Relaxed structures: BaPI

Films of BaPI with (010) faces were cut to different thicknesses. Each has the bulk's composition, and bare surfaces. Indices refer to the conventional cell of the ordered crystal (Cc). The in-plane lattice was held at the bulk's, and all atoms relaxed.

The (010) surface of BaPI (Cc), 5.1 Å film, relaxed in PBE (doubtful: the cells may differ in a second way, such as a distortion that only some of them made, so their differences needn't come from the stated change):
12
Lattice="9.6615 0.0003 0 -4.6988 8.9897 0 0 0 16.9603" pbc="T T F"
I 0.933 2.075 6.384
I 1.407 6.673 6.502
P -3.496 6.822 7.893
P 6.107 2.285 8.041
Ba -1.039 4.568 8.323
Ba 3.664 0.052 8.396
Ba 8.495 0.053 8.564
Ba 3.791 4.568 8.637
P 1.277 2.284 8.92
P 1.335 6.822 9.068
I -3.424 6.673 10.458
I 5.764 2.075 10.576

The (010) surface of BaPI (Cc), 7.6 Å film, relaxed in PBE (doubtful: the cells may differ in a second way, such as a distortion that only some of them made, so their differences needn't come from the stated change):
18
Lattice="9.6615 0.0003 0 -4.6988 8.9897 0 0 0 19.5011" pbc="T T F"
I 2.226 6.666 5.818
I 7.148 3.442 6.227
Ba -0.995 6.232 7.829
Ba 8.05 0.234 8.106
Ba 4.379 4.737 8.058
I 2.706 1.575 8.239
P 1.922 6.596 9
P -3.782 7.363 9.135
P -1.738 3.611 9.724
P 0.744 8.106 9.777
P 3.398 2.868 10.367
P -0.56 2.101 10.501
I 5.188 6.07 11.262
Ba 1.898 0.242 11.443
Ba 0.87 4.729 11.395
Ba 6.185 1.737 11.672
I -0.032 7.937 13.274
I -0.255 2.171 13.683

The (010) surface of BaPI (Cc), 10.2 Å film, relaxed in PBE (doubtful: the cells may differ in a second way, such as a distortion that only some of them made, so their differences needn't come from the stated change):
24
Lattice="9.6615 0.0003 0 -4.6988 8.9897 0 0 0 22.042" pbc="T T F"
I -1.365 3.261 6.428
I 4.003 0.897 6.646
I 2.125 5.461 6.964
Ba -1.517 6.642 7.513
P 5.299 8.149 8.159
Ba 6.982 0.718 8.445
Ba 1.347 2.308 8.56
P 1.267 6.636 9.184
Ba 4.205 5.567 10.102
P 6.835 3.637 10.259
I -3.075 8.15 10.358
P -1.158 2.515 10.811
P 3.672 2.515 11.231
I 1.756 8.15 11.684
P 2.004 3.637 11.783
Ba -0.626 5.567 11.94
P 6.097 6.636 12.858
Ba 6.178 2.309 13.482
Ba 2.151 0.718 13.597
P 0.468 8.148 13.883
Ba 3.314 6.642 14.529
I -2.706 5.461 15.078
I 8.833 0.897 15.396
I 3.466 3.261 15.614

The (010) surface of BaPI (Cc), 12.7 Å film, relaxed in PBE (doubtful: the cells may differ in a second way, such as a distortion that only some of them made, so their differences needn't come from the stated change):
30
Lattice="9.6615 0.0003 0 -4.6988 8.9897 0 0 0 24.5828" pbc="T T F"
I 1.945 6.294 5.722
I 7.724 3.165 6.355
Ba -1.17 6.498 7.315
P 5.537 7.663 7.561
Ba 2.747 8.905 8.111
Ba 4.65 4.65 8.207
P 1.717 5.94 8.392
I 4.047 0.922 8.464
Ba 0.634 2.971 9.124
P -1.919 4.674 10.046
I -4.126 7.916 10.117
P 7.236 2.72 10.496
P 3.295 3.586 10.937
I 1.695 5.542 11.407
Ba 3.276 0.474 12.135
Ba 5.758 4.969 12.448
I 8.875 1.048 13.176
P -3.886 8.081 13.646
P 0.055 7.215 14.087
P 5.261 0.179 14.537
I 3.054 3.421 14.466
Ba 3.115 7.466 15.459
I 6.528 5.417 16.119
P 8.897 1.445 16.191
Ba 2.169 0.155 16.375
Ba 0.265 4.41 16.472
P 3.056 3.168 17.022
Ba 6.01 2.003 17.268
I 0.543 7.66 18.227
I -0.536 1.799 18.86
